Relaxed structures: HfSn2GeO8

Films of HfSn2GeO8 were cut with (010) or (100) faces. Each has the bulk's composition, and bare surfaces. Indices refer to the conventional cell of the ordered crystal (Cmmm). The in-plane lattice was held at the bulk's, and all atoms relaxed.

The (010) surface of HfSn2GeO8 (Cmmm), 10.0 Å film, relaxed in HSE06:
36
Lattice="6.2529 0 0 0 6.6162 0 0 0 22.4442" pbc="T T F"
O 0 0 6.604
O 3.126 0 6.572
Sn 1.598 0 7.773
Sn 4.655 0 7.773
O 1.704 2.126 7.802
O 4.549 2.126 7.802
O 1.704 4.49 7.802
O 4.549 4.49 7.802
Hf 0 3.308 7.948
Ge 3.126 3.308 8.081
O 0 0 9.167
O 3.126 0 9.336
O 0 3.308 9.912
O 3.126 3.308 9.88
Hf 0 0 11.222
Ge 3.126 0 11.222
O 1.644 1.289 11.222
O 4.609 1.289 11.222
Sn 1.597 3.308 11.222
Sn 4.656 3.308 11.222
O 1.644 5.327 11.222
O 4.609 5.327 11.222
O 0 3.308 12.532
O 3.126 3.308 12.564
O 3.126 0 13.108
O 0 0 13.277
Ge 3.126 3.308 14.364
Hf 0 3.308 14.496
O 1.704 2.126 14.642
O 4.549 2.126 14.642
O 1.704 4.49 14.642
O 4.549 4.49 14.642
Sn 1.598 0 14.671
Sn 4.655 0 14.671
O 0 0 15.841
O 3.126 0 15.872

The (010) surface of HfSn2GeO8 (Cmmm), 10.0 Å film, relaxed in PBEsol:
36
Lattice="6.2823 0 0 0 6.6305 0 0 0 22.4442" pbc="T T F"
O 3.141 0 6.549
O 0 0 6.572
Sn 1.603 0 7.765
Sn 4.679 0 7.765
O 1.701 2.132 7.786
O 4.581 2.132 7.786
O 1.701 4.499 7.786
O 4.581 4.499 7.786
Hf 0 3.315 7.946
Ge 3.141 3.315 8.063
O 0 0 9.168
O 3.141 0 9.33
O 0 3.315 9.905
O 3.141 3.315 9.874
Hf 0 0 11.222
Ge 3.141 0 11.222
O 1.639 1.288 11.222
O 4.643 1.288 11.222
Sn 1.604 3.315 11.222
Sn 4.678 3.315 11.222
O 1.639 5.343 11.222
O 4.643 5.343 11.222
O 0 3.315 12.54
O 3.141 3.315 12.57
O 3.141 0 13.114
O 0 0 13.276
Ge 3.141 3.315 14.382
Hf 0 3.315 14.498
Sn 1.603 0 14.679
Sn 4.679 0 14.679
O 1.701 2.132 14.658
O 4.581 2.132 14.658
O 1.701 4.499 14.658
O 4.581 4.499 14.658
O 0 0 15.872
O 3.141 0 15.895

The (010) surface of HfSn2GeO8 (Cmmm), 10.0 Å film, relaxed in r2SCAN:
36
Lattice="6.2678 0 0 0 6.6209 0 0 0 22.4442" pbc="T T F"
O 0 0 6.59
O 3.134 0 6.562
Sn 1.601 0 7.771
Sn 4.666 0 7.771
O 1.705 2.126 7.802
O 4.562 2.126 7.802
O 1.705 4.495 7.802
O 4.562 4.495 7.802
Hf 0 3.31 7.945
Ge 3.134 3.31 8.076
O 0 0 9.168
O 3.134 0 9.336
O 0 3.31 9.908
O 3.134 3.31 9.877
Hf 0 0 11.222
Ge 3.134 0 11.222
O 1.645 1.289 11.222
O 4.623 1.289 11.222
Sn 1.601 3.31 11.222
Sn 4.667 3.31 11.222
O 1.645 5.332 11.222
O 4.623 5.332 11.222
O 0 3.31 12.536
O 3.134 3.31 12.567
O 3.134 0 13.108
O 0 0 13.276
Ge 3.134 3.31 14.368
Hf 0 3.31 14.499
O 1.705 2.126 14.642
O 4.562 2.126 14.642
O 1.705 4.495 14.642
O 4.562 4.495 14.642
Sn 1.601 0 14.673
Sn 4.666 0 14.673
O 0 0 15.854
O 3.134 0 15.883

The (100) surface of HfSn2GeO8 (Cmmm), 9.9 Å film, relaxed in HSE06:
36
Lattice="6.2529 0 0 0 6.6433 0 0 0 22.1197" pbc="T T F"
O 1.7 3.322 6.532
O 4.553 3.322 6.532
O 3.126 1.285 7.541
Hf 0 3.322 7.526
O 3.126 5.358 7.541
O 0 1.224 7.593
Ge 3.126 3.322 7.637
O 0 5.419 7.593
Sn 1.598 0 7.834
Sn 4.655 0 7.834
O 1.686 3.322 9.009
O 4.567 3.322 9.009
O 1.67 0 9.815
O 4.583 0 9.815
Hf 0 0 11.06
Ge 3.126 0 11.06
O 3.126 1.883 11.06
O 0 2.029 11.06
Sn 1.607 3.322 11.06
Sn 4.646 3.322 11.06
O 0 4.614 11.06
O 3.126 4.76 11.06
O 1.67 0 12.305
O 4.583 0 12.305
O 1.686 3.322 13.111
O 4.567 3.322 13.111
Sn 1.598 0 14.286
Sn 4.655 0 14.286
O 0 1.224 14.527
Ge 3.126 3.322 14.483
O 0 5.419 14.527
O 3.126 1.285 14.579
Hf 0 3.322 14.594
O 3.126 5.358 14.579
O 1.7 3.322 15.588
O 4.553 3.322 15.588

The (100) surface of HfSn2GeO8 (Cmmm), 9.9 Å film, relaxed in PBEsol:
36
Lattice="6.2823 0 0 0 6.6592 0 0 0 22.1197" pbc="T T F"
O 1.7 3.33 6.522
O 4.582 3.33 6.522
O 3.141 1.298 7.515
Hf 0 3.33 7.521
O 3.141 5.362 7.515
O 0 1.236 7.568
Ge 3.141 3.33 7.631
O 0 5.423 7.568
Sn 1.604 0 7.821
Sn 4.679 0 7.821
O 1.679 3.33 9
O 4.603 3.33 9
O 1.667 0 9.815
O 4.615 0 9.815
Hf 0 0 11.06
Ge 3.141 0 11.06
O 3.141 1.887 11.06
O 0 2.027 11.06
Sn 1.611 3.33 11.06
Sn 4.672 3.33 11.06
O 0 4.632 11.06
O 3.141 4.772 11.06
O 1.667 0 12.305
O 4.615 0 12.305
O 1.679 3.33 13.119
O 4.603 3.33 13.119
Sn 1.604 0 14.298
Sn 4.679 0 14.298
Ge 3.141 3.33 14.488
O 0 1.236 14.552
O 3.141 1.298 14.604
Hf 0 3.33 14.599
O 0 5.423 14.552
O 3.141 5.362 14.604
O 1.7 3.33 15.598
O 4.582 3.33 15.598

The (100) surface of HfSn2GeO8 (Cmmm), 9.9 Å film, relaxed in r2SCAN:
36
Lattice="6.2678 0 0 0 6.6473 0 0 0 22.1197" pbc="T T F"
O 1.703 3.324 6.524
O 4.565 3.324 6.524
O 3.134 1.294 7.538
Hf 0 3.324 7.518
O 3.134 5.353 7.538
O 0 1.231 7.59
Ge 3.134 3.324 7.634
O 0 5.417 7.59
Sn 1.601 0 7.829
Sn 4.667 0 7.829
O 1.685 3.324 9.005
O 4.583 3.324 9.005
O 1.672 0 9.815
O 4.596 0 9.815
Hf 0 0 11.06
Ge 3.134 0 11.06
O 3.134 1.883 11.06
O 0 2.028 11.06
Sn 1.61 3.324 11.06
Sn 4.658 3.324 11.06
O 0 4.62 11.06
O 3.134 4.765 11.06
O 1.672 0 12.305
O 4.596 0 12.305
O 1.685 3.324 13.115
O 4.583 3.324 13.115
Sn 1.601 0 14.291
Sn 4.667 0 14.291
O 0 1.231 14.529
Ge 3.134 3.324 14.486
O 0 5.417 14.529
O 3.134 1.294 14.582
Hf 0 3.324 14.602
O 3.134 5.353 14.582
O 1.703 3.324 15.596
O 4.565 3.324 15.596
